Relaxed structures: YSe

In strained YSe, one Se atom in 16 was replaced by P, Cl or I. All runs used one cell of 32 atoms, in which the atoms and the lattice normal to the strained plane relaxed.

YSe (I4/mmm), under -2.4% of biaxial strain in the (001) plane, relaxed in PBEsol (Quantum ESPRESSO):
{"group": "I4/mmm", "cell": {"a": 3.928, "c": 5.719}, "sites": [["Se", "2b", 0, 0, 0.5], ["Y", "2a", 0, 0, 0]]}

P substituting for Se in YSe (I4/mmm), under -2.4% of biaxial strain in the (001) plane, 1 in 16, relaxed in PBEsol (Quantum ESPRESSO):
{"group": "I4/mmm", "cell": {"a": 11.11, "c": 11.436}, "sites": [["P", "2b", 0, 0, 0.5], ["Se", "2a", 0, 0, 0], ["Se", "4c", 0, 0.5, 0], ["Se", "8h", 0.2498, 0.2498, 0], ["Se", "16n", 0, 0.25, 0.2497], ["Y", "4d", 0, 0.5, 0.25], ["Y", "4e", 0, 0, 0.2615], ["Y", "8f", 0.25, 0.25, 0.25], ["Y", "8i", 0, 0.2502, 0], ["Y", "8j", 0, 0.2418, 0.5]]}

Cl substituting for Se in YSe (I4/mmm), under -2.4% of biaxial strain in the (001) plane, 1 in 16, relaxed in PBEsol (Quantum ESPRESSO):
{"group": "I4/mmm", "cell": {"a": 11.11, "c": 11.408}, "sites": [["Cl", "2b", 0, 0, 0.5], ["Se", "2a", 0, 0, 0], ["Se", "4c", 0, 0.5, 0], ["Se", "8h", 0.2496, 0.2496, 0.5], ["Se", "16n", 0, 0.2497, 0.2504], ["Y", "4d", 0, 0.5, 0.25], ["Y", "4e", 0, 0, 0.2454], ["Y", "8f", 0.25, 0.25, 0.25], ["Y", "8i", 0, 0.25, 0], ["Y", "8j", 0, 0.2514, 0.5]]}

I substituting for Se in YSe (I4/mmm), under -2.4% of biaxial strain in the (001) plane, 1 in 16, relaxed in PBEsol (Quantum ESPRESSO):
{"group": "I4/mmm", "cell": {"a": 11.11, "c": 11.496}, "sites": [["I", "2b", 0, 0, 0.5], ["Se", "2a", 0, 0, 0], ["Se", "4c", 0, 0.5, 0], ["Se", "8h", 0.2496, 0.2496, 0.5], ["Se", "16n", 0, 0.2495, 0.2505], ["Y", "4d", 0, 0.5, 0.25], ["Y", "4e", 0, 0, 0.2349], ["Y", "8f", 0.25, 0.25, 0.25], ["Y", "8i", 0, 0.2504, 0], ["Y", "8j", 0, 0.2629, 0.5]]}
